Hexagonal YAl2Ga6 from first principles

This crystal was modelled from ScAl2B6 (P6/mmm) by replacing B by Ga, then replacing Sc by Y.

Method
We optimised the atoms and lattice with plane-wave r2SCAN in VASP, keeping the symmetry. For comparison we relaxed it with PBEsol (VASP) and the machine-learned potential SevenNet-0.

Computing times, on virtual CPUs of a shared Intel Xeon server
Method | k-points | One run
r2SCAN (VASP) | 5×5×11 | not given
r2SCAN (GPAW) | 5×5×11 | 2.9 min on 4 CPUs
PBEsol (VASP) | 5×5×11 | not given
rSCAN (GPAW) | 5×5×11 | 4.5 min on 2 CPUs
r2SCAN-L (VASP) | 5×5×11 | not given
SevenNet-0 | n/a | under 1 s on 1 CPU
One run is the wall time to compute the 9-atom cell from scratch, at fixed geometry with those k-points, plus any analysis of its bands, orbitals and charges, which differs between methods.

A machine-learned potential finds that this structure, once disturbed, distorts and gains at least 41 meV per atom. Relaxed with r2SCAN (GPAW) in place of r2SCAN (VASP), this cell has proportions that differ by 2%, so its geometry is uncertain. In a related crystal, the density of states at E_F still moved on a denser k-mesh. The density of states is a broadened average over interpolated bands, and can be 20% or more from the value at the Fermi level itself. A review of the runs doubts the density of states, as the k-mesh, or the interpolation on it, may be too coarse.

Structure
data_YAl2Ga6
_symmetry_space_group_name_H-M 'P6/mmm'
_symmetry_Int_Tables_number 191
_cell_length_a 7.816
_cell_length_b 7.816
_cell_length_c 3.11
_cell_angle_alpha 90
_cell_angle_beta 90
_cell_angle_gamma 120
loop_
_atom_site_label
_atom_site_fract_x
_atom_site_fract_y
_atom_site_fract_z
Ga1 0 0.3415 0.5
Al1 0.3333 0.6667 0
Y1 0 0 0

Properties
Property | Method and value
Formation energy (eV/atom) | r2SCAN gives −0.071, PBEsol gives −0.140, SevenNet-0 gives −0.184
Volume per atom (Å³) | r2SCAN gives 18.28, PBEsol gives 18.02, SevenNet-0 gives 18.55
Bulk modulus (GPa) | SevenNet-0 gives 61
Density of states at E_F (states/eV per atom) | r2SCAN gives 0.32, PBEsol gives 0.39

It has no band gap in r2SCAN, and the states at the Fermi level are mainly Ga p and Y d.

Stability
At 0 K, SevenNet-0 finds it unstable, with imaginary vibration at the zone centre (down to 32i cm⁻¹).